Pb4GeSeTe4 (R3m)

The starting structure is that of Sn4GeSeTe4 (R3m), with Sn replaced by Pb.

Structure relaxed by PBEsol in the program Quantum ESPRESSO. Relaxed separately: the machine-learned potential PET-OMat-S.

Computing times, on virtual CPUs of a shared server
Method | k-points | One run
PBEsol (Quantum ESPRESSO) | 6×6×6 | 2 min on 8 CPUs
MS2 (VASP) | 6×6×6 | not given
PET-OMat-S | n/a | under 1 s on 1 CPU
One run is the wall time to compute the 10-atom cell from scratch, at fixed geometry with those k-points, plus any analysis of its bands, orbitals and charges, which differs between methods.

Spin-orbit coupling is left out of the properties listed below, though the crystal holds Pb and Te.

Property | Method and value
Band gap (eV) | PBEsol gives 0.43
Formation energy (eV/atom) | PBEsol gives −0.326, PET-OMat-S gives −0.355
Volume per atom (Å³) | PBEsol gives 30.75, PET-OMat-S gives 33.18
Harmonic-mean hole mass (m_e) | PBEsol gives 0.21

In PBEsol the gap is nearly direct; the valence edge is mainly Te p and Pb s.

At 0 K, PET-OMat-S finds a vibration that is very soft or unstable.

The crystal is trigonal (R3m). Its primitive cell in JSON:
{"lattice_angstrom": [[2.208, 3.8243, 0.0], [-2.208, 3.8243, 0.0], [0.0, -2.5495, 18.2108]], "species": ["Ge", "Se", "Te", "Te", "Te", "Te", "Pb", "Pb", "Pb", "Pb"], "fractional": [[0.9974, 0.9974, 0.9922], [0.3036, 0.3036, 0.9109], [0.904, 0.904, 0.7121], [0.5001, 0.5001, 0.5002], [0.0962, 0.0962, 0.2886], [0.6916, 0.6916, 0.0748], [0.6078, 0.6078, 0.8235], [0.2037, 0.2037, 0.6112], [0.7998, 0.7998, 0.3993], [0.3957, 0.3957, 0.1872]]}

Ge has 3 Se at 2.95 and 3 Te at 2.96 Å.